Trigonal Pr2Mn4Co13 from first principles

The starting structure is Materials Project mp-1219878.

VASP relaxed the atoms and the lattice in PBE, with PBE PAW potentials (Mn_pv, Co, Pr_3), a 520 eV cutoff, Gaussian smearing of 0.1 eV and 4×4×4 k-points along the computed cell's own vectors. The spins are collinear and spin–orbit coupling is left out, so no moment has an orbital part. An atom's moment is the part within a sphere round it, so the atoms' moments needn't add up to the cell's. In a test, such moments on V to Ni lay typically 0.2 to 0.4 μB from measured ordered moments.

Computing times, on virtual CPUs of a shared Intel Xeon server
Method | k-points | Work | Runs | Total CPU time
PBE (VASP) | 4×4×4 | 1 cell of 19 atoms, relaxed | 2 | 47 min
A total includes any relaxation, mostly from another method's geometry, and further runs for band edges, spin states, other properties or references, whose cells and meshes can differ.

The 4f electrons of Pr are frozen in the core, as in Pr³⁺, so no computed moment includes theirs. By Hund's rules the free ion has 3.2 μB, from spin and orbit together, and a crystal's field can lower that. The PBE formation energy is against the pure elements, each relaxed by the same method, and has no fitted corrections. In a test on known compounds, such values lay typically 0.05 eV per atom from measured enthalpies, and over 0.18 in one case of ten. It doesn't show whether the crystal is stable against other compounds.

Property | Method and value
Net spin moment of the 19-atom cell, without the 4f electrons of Pr | PBE gives 27.52 μB
Formation energy | PBE gives 0.019 eV/atom
Volume | PBE gives 13.36 Å³ per atom

In PBE the state given has parallel spins, and no gap or one of under 0.1 eV. Its spins started with sizes of 4 μB on Mn and 2.5 μB on Co. The crystal was relaxed from a start with parallel spins. No other order was tried, so the true one is left open. The relaxation kept the symmetry of the atoms and their starting spins. Any distortions of under 0.02 Å were then averaged out.

The crystal is trigonal, R3m (No. 160, hexagonal axes), with a = 8.439 Å, c = 12.352 Å. These and the sites are of the conventional cell, and the computed one has 19 atoms.

Element | Site | Position | Spin moment in PBE, without the 4f electrons of Pr (μB)
Mn | 9b | 0.3414, 0.1707, 0.1663 | 2.26
Mn | 3a | 0, 0, 0.0939 | 2.96
Co | 18c | 0.3818, 0.0486, 0.3332 | 1.47
Co | 9b | 0.1661, 0.3322, 0.1764 | 1.46
Co | 9b | 0.0018, 0.5009, 0.1585 | 1.38
Co | 3a | 0, 0, 0.9024 | 1.32
Pr | 3a | 0, 0, 0.6584 | −0.20
Pr | 3a | 0, 0, 0.3427 | −0.20